Computed properties of NbW3Mo2 (Amm2)

NbW3Mo2 was built from TiW3Mo2 (Amm2; itself made from W by substitution) by replacing Ti by Nb.

The geometry is from r2SCAN (VASP, 450 eV cutoff) under symmetry constraints. Values from the machine-learned potential PET-OMat-S follow a separate relaxation.

Computing times, on virtual CPUs of a shared Intel Xeon server
Method | k-points | One run
r2SCAN (VASP) | 13×9×9 | not given
r2SCAN (GPAW) | 13×9×9 | 6.7 min on 8 CPUs
MS2 (VASP) | 13×9×9 | not given
PET-OMat-S | n/a | under 1 s on 1 CPU
One run is the wall time to compute the 6-atom cell from scratch, at fixed geometry with those k-points, plus any analysis of its bands, orbitals and charges, which differs between methods.

The density of states is a broadened average over interpolated bands, and can be 20% or more from the value at the Fermi level itself.

The crystal is orthorhombic (Amm2). Its primitive cell in JSON:
{"lattice_angstrom": [[3.1825, 0.0, 0.0], [0.0, 2.2581, 6.743], [0.0, -2.2581, 6.743]], "species": ["Nb", "Mo", "Mo", "W", "W", "W"], "fractional": [[0.0, 0.3326, 0.3326], [0.0, 0.001, 0.001], [0.5, 0.1644, 0.1644], [0.5, 0.5019, 0.5019], [0.5, 0.8337, 0.8337], [0.0, 0.6663, 0.6663]]}

Formation energy (eV/atom): r2SCAN gives −0.049, PET-OMat-S gives −0.042
Volume per atom (Å³): r2SCAN gives 16.15, PET-OMat-S gives 16.35
Bulk modulus (GPa): PET-OMat-S gives 260
Density of states at E_F (states/eV per atom): r2SCAN gives 0.42

It has no band gap in r2SCAN, and the states at the Fermi level are mainly W d and Mo d.

At 0 K, PET-OMat-S finds no imaginary vibration in a supercell of 24 atoms.